Relaxed structures: MgZn4O5

The amount of N in MgZn4O5 was varied, by putting it in place of one O atom (site 5 of 5) in cells of 30, 20 and 10 atoms. In each cell the atoms and the lattice relaxed.

N substituting for O (site 5 of 5) in MgZn4O5 (Cm), 6.67% N, spin-polarized, relaxed in PBEsol (Quantum ESPRESSO):
30
Lattice="5.3334 -4.8287 0.004 5.3334 4.8287 0.004 -3.8737 0 6.8614" pbc="T T T"
Zn 5.353 -1.61 0.007
Zn 10.638 0 0.008
Zn 5.353 1.61 0.007
O 5.839 -3.22 1.039
O 5.822 0 1.047
O 5.839 3.22 1.039
Zn 7.797 0 1.337
Zn 2.449 -1.616 1.371
Zn 2.449 1.616 1.371
O 2.891 -3.224 2.424
O 2.905 0 2.407
O 2.891 3.224 2.424
Zn 4.832 -3.227 2.737
Zn 4.832 3.227 2.737
Zn 4.841 0 2.756
O 5.326 -1.622 3.768
O 0.009 0 3.772
O 5.326 1.622 3.768
Mg 1.928 -3.225 4.141
Mg 1.947 0 4.132
Mg 1.928 3.225 4.141
O 2.417 -1.618 5.14
O -2.901 0 5.147
O 2.417 1.618 5.14
Zn 4.362 -1.571 5.508
Zn -0.973 0 5.483
Zn 4.362 1.571 5.508
O -0.469 -1.607 6.51
N 4.865 0 6.517
O -0.469 1.607 6.51

N substituting for O (site 5 of 5) in MgZn4O5 (Cm), 20% N, relaxed in r2SCAN (VASP):
10
Lattice="0 -3.1469 0 -5.3553 1.5734 -0.0459 -1.5195 1.5734 -7.0148" pbc="T T T"
O -6.348 1.573 -5.989
Zn -4.377 1.573 -5.668
O -3.96 0 -4.535
Zn -2.007 0 -4.247
O -1.492 -1.573 -3.175
Mg -4.918 0 -2.826
O -4.396 1.573 -1.793
Zn -2.457 -1.573 -1.432
N -1.93 0 -0.36
Zn -0.009 0 -0.005

N substituting for O (site 5 of 5) in MgZn4O5 (Cm), 20% N, relaxed in PBEsol (Quantum ESPRESSO):
10
Lattice="0 -3.1459 0 -5.3429 1.5729 -0.0422 -1.5114 1.5729 -6.9888" pbc="T T T"
Zn -1.525 1.573 -6.988
O -6.33 1.573 -5.962
Zn -4.358 1.573 -5.659
O -3.949 0 -4.528
Zn -2.003 0 -4.23
O -1.496 -1.573 -3.164
Mg -4.905 0 -2.81
O -4.38 -1.573 -1.772
Zn -2.446 -1.573 -1.417
N -1.921 0 -0.363
